Relaxed structures: Y2Mo2Ge2C

The outermost plane of Mo on both faces of a (100) film of Y2Mo2Ge2C was replaced by Cr, Nb or W. The film has 14 atoms in its cell. They relaxed, at the in-plane lattice that an earlier step gave it.

A (100) film of Y2Mo2Ge2C, about 9 Å thick (on the ordered crystal's own axes), relaxed in PBEsol:
14
Lattice="3.7903 0 0 0 7.1105 0 0 0 21.3114" pbc="T T F"
Mo 1.895 4.82 6.653
Ge 1.895 0.123 7.067
Y 0 2.449 7.742
C 1.895 4.111 8.365
Y 0 5.675 9.03
Ge 1.895 0.779 9.582
Mo 1.895 3.328 10.228
Mo 0 1.637 11.084
Ge 0 4.186 11.729
Y 1.895 6.401 12.281
C 0 0.854 12.946
Y 1.895 2.516 13.57
Ge 0 4.842 14.245
Mo 0 0.145 14.658

A (100) film of Y2Mo2Ge2C, about 9 Å thick (on the ordered crystal's own axes), relaxed in r2SCAN:
14
Lattice="3.7903 0 0 0 7.1105 0 0 0 21.3114" pbc="T T F"
Mo 1.895 4.807 6.61
Ge 1.895 0.114 7.048
Y 0 2.422 7.706
C 1.895 4.101 8.325
Y 0 5.674 9.013
Ge 1.895 0.777 9.585
Mo 1.895 3.331 10.213
Mo 0 1.634 11.098
Ge 0 4.189 11.726
Y 1.895 6.402 12.298
C 0 0.864 12.987
Y 1.895 2.544 13.606
Ge 0 4.852 14.263
Mo 0 0.158 14.701

A (100) film of Y2Mo2Ge2C, about 9 Å thick (on the ordered crystal's own axes), with Cr for the outermost Mo, spin-polarized, relaxed in PBEsol:
14
Lattice="3.7903 0 0 0 7.1105 0 0 0 21.0054" pbc="T T F"
Cr 1.895 4.843 6.566
Ge 1.895 0.188 6.903
Y 0 2.443 7.62
C 1.895 4.053 8.224
Y 0 5.644 8.875
Ge 1.895 0.764 9.409
Mo 1.895 3.325 10.09
Mo 0 1.64 10.916
Ge 0 4.202 11.597
Y 1.895 6.431 12.13
C 0 0.912 12.781
Y 1.895 2.523 13.385
Ge 0 4.778 14.103
Cr 0 0.123 14.44

A (100) film of Y2Mo2Ge2C, about 9 Å thick (on the ordered crystal's own axes), with Cr for the outermost Mo, spin-polarized, relaxed in r2SCAN (doubtful):
14
Lattice="3.7903 0 0 0 7.1105 0 0 0 21.0054" pbc="T T F"
Cr 1.895 4.794 6.41
Ge 1.895 0.178 6.923
Y 0 2.38 7.575
C 1.895 3.996 8.203
Y 0 5.655 8.831
Ge 1.895 0.736 9.44
Mo 1.895 3.32 10.062
Mo 0 1.645 10.943
Ge 0 4.23 11.565
Y 1.895 6.42 12.174
C 0 0.969 12.803
Y 1.895 2.586 13.43
Ge 0 4.787 14.083
Cr 0 0.171 14.595

A (100) film of Y2Mo2Ge2C, about 9 Å thick (on the ordered crystal's own axes), with Nb for the outermost Mo, relaxed in PBEsol:
14
Lattice="3.7903 0 0 0 7.1105 0 0 0 21.0054" pbc="T T F"
Nb 1.895 4.786 6.376
Ge 1.895 0.13 6.942
Y 0 2.402 7.61
C 1.895 4.081 8.17
Y 0 5.639 8.87
Ge 1.895 0.761 9.448
Mo 1.895 3.324 10.072
Mo 0 1.641 10.934
Ge 0 4.204 11.557
Y 1.895 6.437 12.136
C 0 0.884 12.836
Y 1.895 2.563 13.396
Ge 0 4.835 14.064
Nb 0 0.179 14.63

A (100) film of Y2Mo2Ge2C, about 9 Å thick (on the ordered crystal's own axes), with Nb for the outermost Mo, relaxed in r2SCAN:
14
Lattice="3.7903 0 0 0 7.1105 0 0 0 21.0054" pbc="T T F"
Nb 1.895 4.783 6.336
Ge 1.895 0.121 6.924
Y 0 2.376 7.571
C 1.895 4.069 8.13
Y 0 5.635 8.849
Ge 1.895 0.754 9.45
Mo 1.895 3.322 10.064
Mo 0 1.643 10.942
Ge 0 4.211 11.556
Y 1.895 6.44 12.156
C 0 0.896 12.875
Y 1.895 2.589 13.434
Ge 0 4.844 14.081
Nb 0 0.182 14.67

A (100) film of Y2Mo2Ge2C, about 9 Å thick (on the ordered crystal's own axes), with W for the outermost Mo, relaxed in PBEsol:
14
Lattice="3.7903 0 0 0 7.1105 0 0 0 21.0054" pbc="T T F"
W 1.895 4.826 6.517
Ge 1.895 0.135 6.89
Y 0 2.458 7.571
C 1.895 4.107 8.23
Y 0 5.676 8.882
Ge 1.895 0.783 9.413
Mo 1.895 3.323 10.095
Mo 0 1.643 10.911
Ge 0 4.182 11.593
Y 1.895 6.4 12.123
C 0 0.858 12.776
Y 1.895 2.507 13.434
Ge 0 4.83 14.116
W 0 0.139 14.488

A (100) film of Y2Mo2Ge2C, about 9 Å thick (on the ordered crystal's own axes), with W for the outermost Mo, relaxed in r2SCAN:
14
Lattice="3.7903 0 0 0 7.1105 0 0 0 21.0054" pbc="T T F"
W 1.895 4.814 6.477
Ge 1.895 0.12 6.873
Y 0 2.433 7.532
C 1.895 4.101 8.189
Y 0 5.675 8.871
Ge 1.895 0.78 9.415
Mo 1.895 3.326 10.081
Mo 0 1.64 10.925
Ge 0 4.185 11.591
Y 1.895 6.401 12.134
C 0 0.865 12.817
Y 1.895 2.532 13.473
Ge 0 4.845 14.132
W 0 0.151 14.529
